Relaxed structures: Hf3ZrO8

One point defect at a time was put into Hf3ZrO8: Zr vacancy; Zr-on-Hf antisite (site 2 of 2). The perfect cell has 48 atoms. Its lattice was held, and the atoms relaxed.

A neutral Zr vacancy in Hf3ZrO8 (P-4m2), 48-atom cell, spin-polarized, relaxed in PBEsol (Quantum ESPRESSO):
{"group": "I-4m2", "cell": {"a": 7.139, "c": 20.611}, "sites": [["Hf", "2c", 0, 0.5, 0.25], ["Hf", "2d", 0, 0.5, 0.75], ["Hf", "4e", 0, 0, 0.2515], ["Hf", "16j", 0.2462, 0.2484, 0.1251], ["O", "8i", 0, 0.2382, 0.4469], ["O", "8i", 0, 0.2457, 0.1984], ["O", "8i", 0, 0.2473, 0.6984], ["O", "8i", 0, 0.2534, 0.9431], ["O", "8i", 0, 0.2552, 0.3228], ["O", "8i", 0, 0.2556, 0.8227], ["O", "8i", 0, 0.266, 0.5736], ["O", "8i", 0, 0.2744, 0.075], ["Zr", "2b", 0, 0, 0.5], ["Zr", "4f", 0, 0.5, 0.0037]]}

A neutral Zr-on-Hf antisite (site 2 of 2) in Hf3ZrO8 (P-4m2), 48-atom cell, relaxed in PBEsol (Quantum ESPRESSO):
{"group": "I-4m2", "cell": {"a": 7.139, "c": 20.611}, "sites": [["Hf", "2d", 0, 0.5, 0.75], ["Hf", "4e", 0, 0, 0.2503], ["Hf", "16j", 0.2498, 0.2502, 0.8748], ["O", "8i", 0, 0.2484, 0.3243], ["O", "8i", 0, 0.2494, 0.1991], ["O", "8i", 0, 0.2498, 0.9488], ["O", "8i", 0, 0.2499, 0.4489], ["O", "8i", 0, 0.2502, 0.8241], ["O", "8i", 0, 0.2503, 0.6993], ["O", "8i", 0, 0.2504, 0.0747], ["O", "8i", 0, 0.2504, 0.5746], ["Zr", "2a", 0, 0, 0], ["Zr", "2b", 0, 0, 0.5], ["Zr", "2c", 0, 0.5, 0.25], ["Zr", "4f", 0, 0.5, 0.0001]]}
